Relaxed structures: Si5C3Ge2

In Si5C3Ge2, every Si atom was replaced by Sn or Pb. Each began in the structure of Si5C3Ge2, and the atoms and the lattice relaxed within its symmetry.

Si5C3Ge2 (I-4m2), relaxed in WC (SIESTA):
{"group": "I-4m2", "cell": {"a": 3.36, "c": 24.987}, "sites": [["C", "2a", 0, 0, 0], ["C", "4e", 0, 0, 0.418], ["Ge", "4e", 0, 0, 0.1873], ["Si", "2d", 0, 0.5, 0.75], ["Si", "4f", 0, 0.5, 0.1221], ["Si", "4f", 0, 0.5, 0.5411]]}

Sn5C3Ge2 (I-4m2), relaxed in r2SCAN (our DFT code):
{"group": "I-4m2", "cell": {"a": 3.871, "c": 27.356}, "sites": [["C", "2a", 0, 0, 0], ["C", "4e", 0, 0, 0.4155], ["Ge", "4e", 0, 0, 0.1895], ["Sn", "2d", 0, 0.5, 0.75], ["Sn", "4f", 0, 0.5, 0.1283], ["Sn", "4f", 0, 0.5, 0.5423]]}

Sn5C3Ge2 (I-4m2), relaxed in HSE06 (our DFT code):
{"group": "I-4m2", "cell": {"a": 3.858, "c": 27.29}, "sites": [["C", "2b", 0, 0, 0.5], ["C", "4e", 0, 0, 0.0843], ["Ge", "4e", 0, 0, 0.3107], ["Sn", "2c", 0, 0.5, 0.25], ["Sn", "4f", 0, 0.5, 0.0421], ["Sn", "4f", 0, 0.5, 0.628]]}

Sn5C3Ge2 (I-4m2), relaxed in HISS (our DFT code):
{"group": "I-4m2", "cell": {"a": 3.829, "c": 27.103}, "sites": [["C", "2b", 0, 0, 0.5], ["C", "4e", 0, 0, 0.0844], ["Ge", "4e", 0, 0, 0.3106], ["Sn", "2c", 0, 0.5, 0.25], ["Sn", "4f", 0, 0.5, 0.0422], ["Sn", "4f", 0, 0.5, 0.6282]]}

Sn5C3Ge2 (I-4m2), relaxed in WC (SIESTA):
{"group": "I-4m2", "cell": {"a": 3.884, "c": 27.788}, "sites": [["C", "2b", 0, 0, 0.5], ["C", "4e", 0, 0, 0.0845], ["Ge", "4e", 0, 0, 0.3107], ["Sn", "2c", 0, 0.5, 0.25], ["Sn", "4f", 0, 0.5, 0.0422], ["Sn", "4f", 0, 0.5, 0.6276]]}

Pb5C3Ge2 (I-4m2), unstable to distortion according to a learned potential, relaxed in r2SCAN (our DFT code):
{"group": "I-4m2", "cell": {"a": 3.995, "c": 29.622}, "sites": [["C", "2b", 0, 0, 0.5], ["C", "4e", 0, 0, 0.0852], ["Ge", "4e", 0, 0, 0.3098], ["Pb", "2c", 0, 0.5, 0.25], ["Pb", "4f", 0, 0.5, 0.042], ["Pb", "4f", 0, 0.5, 0.6275]]}

Pb5C3Ge2 (I-4m2), unstable to distortion according to a learned potential, relaxed in HSE06 (our DFT code):
{"group": "I-4m2", "cell": {"a": 3.97, "c": 29.52}, "sites": [["C", "2b", 0, 0, 0.5], ["C", "4e", 0, 0, 0.0849], ["Ge", "4e", 0, 0, 0.3099], ["Pb", "2c", 0, 0.5, 0.25], ["Pb", "4f", 0, 0.5, 0.0419], ["Pb", "4f", 0, 0.5, 0.6271]]}

Pb5C3Ge2 (I-4m2), unstable to distortion according to a learned potential, relaxed in HISS (our DFT code):
{"group": "I-4m2", "cell": {"a": 3.959, "c": 28.767}, "sites": [["C", "2b", 0, 0, 0.5], ["C", "4e", 0, 0, 0.0854], ["Ge", "4e", 0, 0, 0.3099], ["Pb", "2c", 0, 0.5, 0.25], ["Pb", "4f", 0, 0.5, 0.0423], ["Pb", "4f", 0, 0.5, 0.6282]]}

Pb5C3Ge2 (I-4m2), unstable to distortion according to a learned potential, relaxed in WC (SIESTA):
{"group": "I-4m2", "cell": {"a": 4.001, "c": 30.073}, "sites": [["C", "2a", 0, 0, 0], ["C", "4e", 0, 0, 0.4149], ["Ge", "4e", 0, 0, 0.1899], ["Pb", "2d", 0, 0.5, 0.75], ["Pb", "4f", 0, 0.5, 0.1272], ["Pb", "4f", 0, 0.5, 0.5419]]}
